Relaxed structures: TiTa2WN4

Films of TiTa2WN4 with (11-20) faces were cut to different thicknesses. Each has the bulk's composition, and bare surfaces. The in-plane lattice was held at the bulk's, and all atoms relaxed.

The (11-20) surface of TiTa2WN4 (P3m1), 4.3 Å film, relaxed in r2SCAN:
24
Lattice="11.354 0 0 0 5.028 0 0 0 15.8902" pbc="T T F"
Ta 9.994 2.62 6.537
Ta 7.078 2.628 6.561
Ti 4.194 2.703 6.609
N 0.051 4.118 6.618
N 2.798 4.108 6.638
N 5.667 4.066 6.611
N 8.514 4.07 6.592
W 1.437 2.624 6.651
W 1.456 0.061 7.945
N 8.529 1.638 7.945
N 11.327 1.629 7.945
N 2.848 1.655 7.945
N 5.685 1.66 7.945
Ti 4.253 4.931 7.945
Ta 7.068 5.001 7.945
Ta 9.938 4.972 7.945
W 1.437 2.624 9.24
Ta 7.078 2.628 9.33
Ti 4.194 2.703 9.281
N 0.051 4.118 9.272
N 2.798 4.108 9.253
N 5.667 4.066 9.279
N 8.514 4.07 9.298
Ta 9.994 2.62 9.353

The (11-20) surface of TiTa2WN4 (P3m1), 4.3 Å film, relaxed in PBEsol:
24
Lattice="11.2849 0 0 0 5.006 0 0 0 15.8902" pbc="T T F"
Ta 7.026 2.603 6.567
Ta 9.917 2.609 6.552
Ti 4.187 2.669 6.617
N 5.629 4.049 6.63
N 0.053 4.103 6.624
N 2.787 4.083 6.65
N 8.459 4.059 6.603
W 1.435 2.614 6.658
W 1.451 0.058 7.945
N 2.834 1.65 7.945
N 8.477 1.644 7.945
N 11.271 1.631 7.945
N 5.633 1.664 7.945
Ti 4.225 4.909 7.945
Ta 7.021 4.987 7.945
Ta 9.878 4.968 7.945
W 1.435 2.614 9.232
N 2.787 4.083 9.241
Ta 7.026 2.603 9.323
Ta 9.917 2.609 9.338
Ti 4.187 2.669 9.273
N 5.629 4.049 9.26
N 0.053 4.103 9.266
N 8.459 4.059 9.288

The (11-20) surface of TiTa2WN4 (P3m1), 5.8 Å film, relaxed in r2SCAN:
32
Lattice="11.354 0 0 0 5.028 0 0 0 17.3353" pbc="T T F"
Ta 9.991 2.603 6.546
Ta 7.076 2.643 6.587
Ti 4.205 2.711 6.619
N 0.052 4.096 6.626
N 5.649 4.061 6.641
N 8.526 4.058 6.612
W 1.44 2.633 6.67
N 2.81 4.103 6.661
W 1.46 0.032 7.906
N 8.523 1.647 7.871
N 0.032 1.651 7.922
N 2.813 1.688 7.946
N 5.65 1.665 7.867
Ti 4.245 4.984 7.928
Ta 7.059 5.023 7.905
Ta 9.948 5.006 7.898
W 1.46 2.546 9.429
Ti 4.245 2.47 9.407
Ta 7.059 2.509 9.43
Ta 9.948 2.492 9.438
N 0.032 4.165 9.413
N 2.813 4.202 9.39
N 5.65 4.179 9.469
N 8.523 4.161 9.465
W 1.44 0.119 10.665
Ta 7.076 0.129 10.748
Ti 4.205 0.197 10.716
N 5.649 1.547 10.694
N 8.526 1.544 10.723
N 0.052 1.582 10.709
N 2.81 1.589 10.674
Ta 9.991 0.089 10.79

The (11-20) surface of TiTa2WN4 (P3m1), 5.8 Å film, relaxed in PBEsol:
32
Lattice="11.2849 0 0 0 5.006 0 0 0 17.3353" pbc="T T F"
Ta 7.027 2.619 6.589
Ta 9.913 2.593 6.557
Ti 4.193 2.666 6.626
N 8.468 4.047 6.622
N 0.053 4.077 6.631
W 1.439 2.617 6.685
N 5.604 4.041 6.663
N 2.804 4.072 6.675
W 1.455 0.033 7.906
N 0.03 1.652 7.934
N 5.611 1.668 7.893
N 8.47 1.654 7.893
Ti 4.221 4.974 7.914
Ta 7.012 5.004 7.909
Ta 9.886 4.991 7.9
N 2.808 1.682 7.962
W 1.455 2.536 9.43
Ti 4.221 2.471 9.422
Ta 7.012 2.501 9.426
Ta 9.886 2.488 9.435
N 0.03 4.155 9.401
N 2.808 4.185 9.373
N 5.611 4.171 9.443
N 8.47 4.158 9.443
W 1.439 0.114 10.65
Ta 7.027 0.116 10.747
Ti 4.193 0.163 10.709
N 5.604 1.538 10.673
N 8.468 1.544 10.713
N 0.053 1.574 10.705
N 2.804 1.569 10.661
Ta 9.913 0.09 10.778

The (11-20) surface of TiTa2WN4 (P3m1), 7.2 Å film, relaxed in r2SCAN:
40
Lattice="11.354 0 0 0 5.028 0 0 0 18.7805" pbc="T T F"
Ta 9.99 2.602 6.526
Ta 7.085 2.633 6.556
Ti 4.206 2.708 6.636
N 0.059 4.098 6.623
N 5.659 4.053 6.623
N 8.527 4.057 6.6
W 1.435 2.625 6.656
N 2.792 4.095 6.674
W 1.457 0.036 7.924
Ta 7.058 0 7.906
N 5.651 1.652 7.867
N 8.52 1.653 7.887
Ti 4.252 4.976 7.934
Ta 9.95 5.014 7.883
N 0.049 1.663 7.951
N 2.803 1.672 7.971
W 1.457 2.504 9.39
Ti 4.24 2.521 9.39
Ta 7.055 2.507 9.39
Ta 9.943 2.514 9.39
N 0.049 4.208 9.39
N 2.797 4.218 9.39
N 5.65 4.213 9.39
N 8.519 4.208 9.39
N 0.049 1.663 10.829
N 2.803 1.672 10.81
Ti 4.252 4.976 10.846
W 1.457 0.036 10.856
Ta 7.058 0 10.874
N 5.651 1.652 10.914
N 8.52 1.653 10.893
Ta 9.95 5.014 10.897
W 1.435 2.625 12.125
Ti 4.206 2.708 12.145
N 2.792 4.095 12.106
Ta 7.085 2.633 12.224
N 0.059 4.098 12.158
N 5.659 4.053 12.158
N 8.527 4.057 12.18
Ta 9.99 2.602 12.254

The (11-20) surface of TiTa2WN4 (P3m1), 7.2 Å film, relaxed in PBEsol:
40
Lattice="11.2849 0 0 0 5.006 0 0 0 18.7805" pbc="T T F"
Ta 9.917 2.591 6.542
Ta 7.032 2.608 6.566
Ti 4.195 2.665 6.64
N 8.469 4.044 6.615
N 0.061 4.083 6.631
W 1.434 2.61 6.672
N 5.612 4.032 6.654
N 2.786 4.066 6.691
W 1.451 0.035 7.931
Ta 7.012 0.002 7.912
N 5.612 1.655 7.893
N 8.468 1.656 7.905
Ti 4.223 4.957 7.924
Ta 9.889 4.998 7.889
N 0.046 1.66 7.96
N 2.797 1.662 7.986
W 1.452 2.498 9.39
Ti 4.217 2.517 9.39
Ta 7.011 2.502 9.39
Ta 9.882 2.512 9.39
N 0.047 4.2 9.39
N 2.792 4.196 9.39
N 5.609 4.196 9.39
N 8.467 4.199 9.39
W 1.451 0.035 10.85
N 0.046 1.66 10.821
N 2.797 1.662 10.795
Ta 7.012 0.002 10.869
N 5.612 1.655 10.888
N 8.468 1.656 10.875
Ti 4.223 4.957 10.857
Ta 9.889 4.998 10.892
W 1.434 2.61 12.108
Ti 4.195 2.665 12.14
N 5.612 4.032 12.126
N 0.061 4.083 12.15
N 2.786 4.066 12.09
Ta 7.032 2.608 12.215
Ta 9.917 2.591 12.239
N 8.469 4.044 12.165
